Relaxed structures: Ag2HgGeSe2Te2

In Ag2HgGeSe2Te2, one Hg atom in 4 was replaced by Cu, Ga or Cd. All runs used one cell of 32 atoms, in which the atoms and the lattice relaxed.

Ag2HgGeSe2Te2 (C2), relaxed in r2SCAN0:
{"group": "C2", "cell": {"a": 13.797, "b": 6.089, "c": 6.047, "beta": 114.65}, "sites": [["Ag", "4c", 0.2492, 0.5093, 0.7119], ["Ge", "2b", 0, 0.9742, 0.5], ["Hg", "2a", 0, 0.4816, 0], ["Se", "4c", 0.1117, 0.764, 0.3741], ["Te", "4c", 0.1283, 0.2197, 0.8494]]}

Cu substituting for Hg in Ag2HgGeSe2Te2 (C2), 1 in 4, relaxed in r2SCAN:
32
Lattice="2.6366 6.0412 -5.4276 -2.6366 6.0412 5.4276 13.7995 0 0.2125" pbc="T T T"
Ag 5.405 6.02 -3.867
Se 3.25 4.582 -3.383
Se 10.027 7.538 -3.406
Ge 1.345 5.858 -2.703
Ge 8.211 8.893 -2.599
Se 6.289 7.605 -1.964
Se 13.213 4.616 -1.832
Ag 4.312 3.03 -1.55
Ag 11.092 6.174 -1.471
Ag 4.253 9.209 -1.448
Te 2.207 1.337 -0.8
Te 2.245 7.391 -0.77
Te 9.129 4.353 -0.661
Te 8.867 10.528 -0.64
Hg 0 2.864 0
Hg 0 8.879 0
Cu 6.9 0.005 0.106
Hg 6.9 5.893 0.106
Te 4.67 4.353 0.874
Te 4.932 10.528 0.852
Te 11.592 1.337 1.012
Te 11.554 7.391 0.983
Ag 2.707 6.174 1.684
Ag 9.547 9.209 1.661
Ag 9.488 3.03 1.763
Se 0.587 4.616 2.045
Se 7.51 7.605 2.177
Ge 5.589 8.893 2.812
Ge 12.455 5.858 2.916
Se 10.55 4.582 3.595
Se 3.772 7.538 3.619
Ag 8.394 6.02 4.079

Cu substituting for Hg in Ag2HgGeSe2Te2 (C2), 1 in 4, relaxed in PBEsol:
32
Lattice="2.6263 6.0162 -5.4091 -2.6263 6.0162 5.4091 13.5444 0 0.1142" pbc="T T T"
Ag 5.332 6.007 -3.891
Se 9.91 7.483 -3.462
Se 3.268 4.54 -3.373
Ge 1.348 5.827 -2.693
Ge 8.087 8.853 -2.634
Se 6.146 7.561 -2.002
Se 12.939 4.581 -1.928
Ag 4.225 3.007 -1.536
Ag 10.884 6.129 -1.528
Ag 4.171 9.151 -1.45
Te 2.176 1.344 -0.788
Te 8.973 4.347 -0.703
Te 2.223 7.367 -0.749
Te 8.718 10.51 -0.67
Hg 0 2.9 0
Hg 0 8.877 0
Cu 6.772 0.018 0.057
Hg 6.772 5.908 0.057
Te 4.571 4.347 0.817
Te 4.827 10.51 0.785
Te 11.368 1.344 0.902
Te 11.321 7.367 0.863
Ag 9.32 3.007 1.65
Ag 2.66 6.129 1.642
Ag 9.374 9.151 1.564
Se 0.606 4.581 2.042
Se 7.398 7.561 2.116
Ge 5.458 8.853 2.748
Ge 12.197 5.827 2.807
Se 10.276 4.54 3.487
Se 3.635 7.483 3.576
Ag 8.212 6.007 4.006

Cu substituting for Hg in Ag2HgGeSe2Te2 (C2), 1 in 4, relaxed in HSE06:
32
Lattice="2.6466 6.0436 -5.4434 -2.6466 6.0436 5.4434 13.8672 0 0.2207" pbc="T T T"
Ag 5.435 6 -3.881
Se 3.247 4.59 -3.356
Se 10.076 7.553 -3.369
Ge 1.346 5.884 -2.715
Ge 8.268 8.909 -2.598
Se 6.342 7.62 -1.987
Se 13.291 4.615 -1.871
Ag 4.302 2.991 -1.515
Ag 11.123 6.115 -1.448
Ag 4.249 9.152 -1.413
Te 2.169 1.342 -0.782
Te 2.196 7.387 -0.755
Te 9.117 4.355 -0.655
Te 8.9 10.518 -0.642
Hg 0 2.951 0
Hg 0 8.973 0
Cu 6.934 0.034 0.11
Hg 6.934 5.969 0.11
Te 4.751 4.355 0.876
Te 4.967 10.518 0.863
Te 11.698 1.342 1.003
Te 11.671 7.387 0.976
Ag 9.618 9.152 1.634
Ag 9.565 2.991 1.735
Ag 2.744 6.115 1.669
Se 0.576 4.615 2.092
Se 7.526 7.62 2.207
Ge 5.599 8.909 2.819
Ge 12.522 5.884 2.936
Se 10.62 4.59 3.577
Se 3.791 7.553 3.589
Ag 8.432 6 4.102

Ga substituting for Hg in Ag2HgGeSe2Te2 (C2), 1 in 4, relaxed in r2SCAN:
32
Lattice="2.6635 6.1306 -5.4851 -2.6635 6.1306 5.4851 13.7601 0 0.1276" pbc="T T T"
Ag 5.385 6.168 -3.936
Se 10.083 7.65 -3.467
Se 3.289 4.646 -3.421
Ge 1.4 5.94 -2.711
Ge 8.15 9.018 -2.685
Se 6.246 7.73 -2.013
Se 13.249 4.667 -1.919
Ag 4.213 3.091 -1.52
Ag 11.126 6.179 -1.541
Ag 4.199 9.351 -1.509
Te 2.176 1.328 -0.841
Te 2.247 7.498 -0.756
Te 9.103 4.439 -0.725
Te 8.893 10.686 -0.685
Hg 0 2.887 0
Hg 0 9.026 0
Ga 6.88 0.051 0.064
Hg 6.88 6.008 0.064
Te 4.867 10.686 0.813
Te 4.657 4.439 0.852
Te 11.513 7.498 0.884
Te 11.584 1.328 0.969
Ag 9.547 3.091 1.648
Ag 9.561 9.351 1.636
Ag 2.634 6.179 1.669
Se 0.511 4.667 2.047
Se 7.514 7.73 2.141
Ge 12.36 5.94 2.839
Ge 5.61 9.018 2.813
Se 10.472 4.646 3.549
Se 3.677 7.65 3.595
Ag 8.375 6.168 4.064

Ga substituting for Hg in Ag2HgGeSe2Te2 (C2), 1 in 4, relaxed in PBEsol:
32
Lattice="2.6604 6.1076 -5.4752 -2.6604 6.1076 5.4752 13.4904 0 0.0044" pbc="T T T"
Ag 5.321 6.136 -3.97
Se 9.963 7.621 -3.52
Se 3.299 4.609 -3.416
Ge 1.398 5.919 -2.71
Ge 8.019 8.98 -2.74
Se 6.1 7.687 -2.066
Se 12.96 4.639 -2.046
Ag 10.9 6.145 -1.617
Ag 4.133 3.071 -1.522
Ag 4.119 9.285 -1.518
Te 2.147 1.34 -0.824
Te 8.936 4.437 -0.783
Te 2.215 7.477 -0.741
Te 8.751 10.643 -0.745
Ga 6.745 0.05 0.002
Hg 0 2.93 0
Hg 6.745 6.024 0.002
Hg 0 9.037 0
Te 11.276 7.477 0.745
Te 4.739 10.643 0.749
Te 11.344 1.34 0.828
Te 4.554 4.437 0.787
Ag 9.357 3.071 1.527
Ag 9.372 9.285 1.522
Ag 2.59 6.145 1.621
Se 0.531 4.639 2.05
Se 7.39 7.687 2.071
Ge 12.093 5.919 2.715
Ge 5.471 8.98 2.745
Se 10.191 4.609 3.42
Se 3.528 7.621 3.525
Ag 8.17 6.136 3.974

Cd substituting for Hg in Ag2HgGeSe2Te2 (C2), 1 in 4, relaxed in r2SCAN:
32
Lattice="2.6654 6.1503 -5.5202 -2.6654 6.1503 5.5202 13.6835 0 0.0853" pbc="T T T"
Ag 5.314 6.26 -3.931
Se 3.232 4.679 -3.491
Se 10.081 7.767 -3.414
Ge 1.336 5.931 -2.759
Ge 8.165 9.024 -2.704
Se 6.269 7.749 -2.007
Se 13.124 4.673 -1.945
Ag 4.199 3.224 -1.555
Ag 4.221 9.375 -1.56
Ag 11.065 6.273 -1.497
Te 2.234 1.345 -0.853
Te 2.236 7.508 -0.859
Te 9.066 4.431 -0.806
Te 9.025 10.595 -0.791
Hg 0 2.831 0
Hg 6.842 5.947 0.043
Hg 0 8.988 0
Cd 6.842 12.24 0.043
Te 11.45 1.345 0.938
Te 4.618 4.431 0.891
Te 11.447 7.508 0.945
Te 4.659 10.595 0.877
Ag 9.484 3.224 1.641
Ag 2.619 6.273 1.582
Ag 9.463 9.375 1.645
Se 0.559 4.673 2.03
Se 7.414 7.749 2.092
Ge 12.348 5.931 2.844
Ge 5.519 9.024 2.79
Se 3.603 7.767 3.499
Se 10.451 4.679 3.576
Ag 8.37 6.26 4.016

Cd substituting for Hg in Ag2HgGeSe2Te2 (C2), 1 in 4, relaxed in PBEsol:
32
Lattice="2.6645 6.1252 -5.5047 -2.6645 6.1252 5.5047 13.4411 0 -0.0298" pbc="T T T"
Ag 5.266 6.208 -3.962
Se 3.248 4.648 -3.469
Se 9.976 7.719 -3.466
Ge 1.336 5.916 -2.751
Ge 8.045 8.989 -2.762
Se 12.863 4.644 -2.067
Se 6.128 7.708 -2.065
Ag 4.12 3.172 -1.559
Ag 10.858 6.216 -1.571
Ag 4.135 9.3 -1.561
Te 2.199 1.355 -0.829
Te 8.911 4.432 -0.839
Te 2.202 7.489 -0.831
Te 8.881 10.565 -0.834
Hg 0 2.892 0
Hg 6.721 5.989 -0.015
Hg 0 9.021 0
Cd 6.721 12.205 -0.015
Te 11.242 1.355 0.799
Te 4.53 4.432 0.809
Te 11.239 7.489 0.801
Te 4.56 10.565 0.804
Ag 9.321 3.172 1.529
Ag 2.583 6.216 1.541
Ag 9.306 9.3 1.531
Se 0.578 4.644 2.037
Se 7.313 7.708 2.035
Ge 12.106 5.916 2.721
Ge 5.396 8.989 2.732
Se 10.193 4.648 3.439
Se 3.465 7.719 3.436
Ag 8.175 6.208 3.932

Cd substituting for Hg in Ag2HgGeSe2Te2 (C2), 1 in 4, relaxed in r2SCAN0:
32
Lattice="2.6283 6.0889 -5.4581 -2.6283 6.0889 5.4581 13.8006 0 0.2329" pbc="T T T"
Ag 5.338 6.118 -3.837
Se 3.186 4.644 -3.389
Se 10.093 7.7 -3.247
Ge 1.315 5.927 -2.727
Ge 8.212 8.988 -2.6
Se 6.341 7.689 -1.965
Se 13.245 4.639 -1.839
Ag 4.189 3.095 -1.509
Ag 4.207 9.189 -1.503
Ag 11.104 6.122 -1.381
Te 2.166 1.33 -0.788
Te 2.17 7.427 -0.793
Te 9.058 4.381 -0.669
Te 9.036 10.487 -0.662
Hg 0 2.927 0
Hg 0 9.016 0
Cd 6.9 0.016 0.116
Hg 6.9 5.997 0.116
Te 4.742 4.381 0.902
Te 4.765 10.487 0.895
Te 11.634 1.33 1.021
Te 11.631 7.427 1.025
Ag 2.697 6.122 1.614
Ag 9.612 3.095 1.742
Ag 9.594 9.189 1.736
Se 0.556 4.639 2.072
Se 7.46 7.689 2.198
Ge 5.589 8.988 2.833
Ge 12.485 5.927 2.96
Se 3.708 7.7 3.48
Se 10.614 4.644 3.622
Ag 8.463 6.118 4.07

Cd substituting for Hg in Ag2HgGeSe2Te2 (C2), 1 in 4, relaxed in HSE06:
32
Lattice="2.6514 6.1374 -5.4975 -2.6514 6.1374 5.4975 13.8346 0 0.1925" pbc="T T T"
Ag 5.372 6.156 -3.896
Se 3.218 4.68 -3.4
Se 10.137 7.758 -3.284
Ge 1.328 5.976 -2.747
Ge 8.24 9.059 -2.642
Se 6.351 7.749 -2.011
Se 13.271 4.677 -1.907
Ag 4.197 3.104 -1.51
Ag 4.214 9.25 -1.504
Ag 11.127 6.162 -1.403
Te 2.165 1.343 -0.793
Te 2.17 7.49 -0.797
Te 9.078 4.418 -0.694
Te 9.055 10.57 -0.689
Hg 0 2.977 0
Hg 0 9.115 0
Cd 6.917 0.027 0.096
Hg 6.917 6.066 0.096
Te 4.757 4.418 0.887
Te 4.78 10.57 0.882
Te 11.669 1.343 0.985
Te 11.665 7.49 0.99
Ag 2.707 6.162 1.595
Ag 9.638 3.104 1.702
Ag 9.621 9.25 1.696
Se 0.563 4.677 2.099
Se 7.484 7.749 2.203
Ge 5.595 9.059 2.834
Ge 12.507 5.976 2.939
Se 3.698 7.758 3.477
Se 10.617 4.68 3.592
Ag 8.462 6.156 4.089
